Relaxed structures: PbSe

In PbSe, every Se atom was replaced by S or Te. Each began in the structure of PbSe, and the atoms and the lattice relaxed within its symmetry.

PbS (Fm-3m), held on the lattice of PbSe, relaxed in r2SCAN (VASP):
{"group": "Fm-3m", "cell": {"a": 6.179}, "sites": [["Pb", "4a", 0, 0, 0], ["S", "4b", 0, 0, 0.5]]}

PbS (Fm-3m), held on the lattice of PbSe, relaxed in PBE (CP2K):
{"group": "Fm-3m", "cell": {"a": 6.236}, "sites": [["Pb", "4a", 0, 0, 0], ["S", "4b", 0, 0, 0.5]]}
